Relaxed structures: Sr3AsClBr2

In Sr3AsClBr2, one Br atom in 8 was replaced by S, Se or I. All runs used one cell of 28 atoms, in which the atoms and the lattice relaxed.

S substituting for Br in Sr3AsClBr2 (P4/mmm), 1 in 8, spin-polarized, relaxed in r2SCAN (VASP):
{"group": "Immm", "cell": {"a": 12.246, "b": 12.377, "c": 12.492}, "sites": [["As", "8m", 0.2491, 0.5, 0.2487], ["Br", "2b", 0, 0.5, 0.5], ["Br", "2c", 0, 0, 0.5], ["Br", "2d", 0, 0.5, 0], ["Br", "8n", 0.2428, 0.2491, 0.5], ["Cl", "8l", 0, 0.2523, 0.2497], ["S", "2a", 0, 0, 0], ["Sr", "4e", 0.235, 0, 0], ["Sr", "4f", 0.2473, 0, 0.5], ["Sr", "4i", 0, 0, 0.2333], ["Sr", "4j", 0, 0.5, 0.2528], ["Sr", "8k", 0.25, 0.25, 0.25]]}

S substituting for Br in Sr3AsClBr2 (P4/mmm), 1 in 8, spin-polarized, relaxed in PBEsol (GPAW):
{"group": "Immm", "cell": {"a": 12.105, "b": 12.236, "c": 12.338}, "sites": [["As", "8m", 0.2491, 0.5, 0.2487], ["Br", "2b", 0, 0.5, 0.5], ["Br", "2c", 0, 0, 0.5], ["Br", "2d", 0, 0.5, 0], ["Br", "8n", 0.2415, 0.2492, 0.5], ["Cl", "8l", 0, 0.2524, 0.2495], ["S", "2a", 0, 0, 0], ["Sr", "4e", 0.2354, 0, 0], ["Sr", "4f", 0.2474, 0, 0.5], ["Sr", "4i", 0, 0, 0.2338], ["Sr", "4j", 0, 0.5, 0.2527], ["Sr", "8k", 0.25, 0.25, 0.25]]}

Se substituting for Br in Sr3AsClBr2 (P4/mmm), 1 in 8, spin-polarized, relaxed in r2SCAN (VASP):
{"group": "Immm", "cell": {"a": 12.292, "b": 12.372, "c": 12.528}, "sites": [["As", "8m", 0.2486, 0.5, 0.2482], ["Br", "2b", 0, 0.5, 0.5], ["Br", "2c", 0, 0, 0.5], ["Br", "2d", 0, 0.5, 0], ["Br", "8n", 0.2402, 0.2488, 0.5], ["Cl", "8l", 0, 0.2526, 0.2517], ["Se", "2a", 0, 0, 0], ["Sr", "4e", 0.2411, 0, 0], ["Sr", "4f", 0.2481, 0, 0.5], ["Sr", "4i", 0, 0, 0.2397], ["Sr", "4j", 0, 0.5, 0.2519], ["Sr", "8k", 0.25, 0.25, 0.25]]}

Se substituting for Br in Sr3AsClBr2 (P4/mmm), 1 in 8, spin-polarized, relaxed in PBEsol (GPAW):
{"group": "Immm", "cell": {"a": 12.151, "b": 12.231, "c": 12.371}, "sites": [["As", "8m", 0.2487, 0.5, 0.2483], ["Br", "2b", 0, 0.5, 0.5], ["Br", "2c", 0, 0, 0.5], ["Br", "2d", 0, 0.5, 0], ["Br", "8n", 0.238, 0.2488, 0.5], ["Cl", "8l", 0, 0.2527, 0.2515], ["Se", "2a", 0, 0, 0], ["Sr", "4e", 0.2417, 0, 0], ["Sr", "4f", 0.2481, 0, 0.5], ["Sr", "4i", 0, 0, 0.2404], ["Sr", "4j", 0, 0.5, 0.2518], ["Sr", "8k", 0.25, 0.25, 0.25]]}

I substituting for Br in Sr3AsClBr2 (P4/mmm), 1 in 8, relaxed in r2SCAN (VASP):
{"group": "Immm", "cell": {"a": 12.318, "b": 12.428, "c": 12.629}, "sites": [["As", "8l", 0, 0.2493, 0.2508], ["Br", "2a", 0, 0, 0], ["Br", "2b", 0, 0.5, 0.5], ["Br", "2c", 0, 0, 0.5], ["Br", "8n", 0.2498, 0.2545, 0.5], ["Cl", "8m", 0.2497, 0, 0.2482], ["I", "2d", 0, 0.5, 0], ["Sr", "4g", 0, 0.2425, 0], ["Sr", "4h", 0, 0.2488, 0.5], ["Sr", "4i", 0, 0, 0.2513], ["Sr", "4j", 0, 0.5, 0.2572], ["Sr", "8k", 0.25, 0.25, 0.25]]}

I substituting for Br in Sr3AsClBr2 (P4/mmm), 1 in 8, relaxed in PBEsol (GPAW):
{"group": "Immm", "cell": {"a": 12.179, "b": 12.284, "c": 12.48}, "sites": [["As", "8l", 0, 0.2494, 0.2507], ["Br", "2a", 0, 0, 0], ["Br", "2b", 0, 0.5, 0.5], ["Br", "2c", 0, 0, 0.5], ["Br", "8n", 0.2498, 0.2536, 0.5], ["Cl", "8m", 0.2497, 0, 0.248], ["I", "2d", 0, 0.5, 0], ["Sr", "4g", 0, 0.2426, 0], ["Sr", "4h", 0, 0.2488, 0.5], ["Sr", "4i", 0, 0, 0.2513], ["Sr", "4j", 0, 0.5, 0.2572], ["Sr", "8k", 0.25, 0.25, 0.25]]}
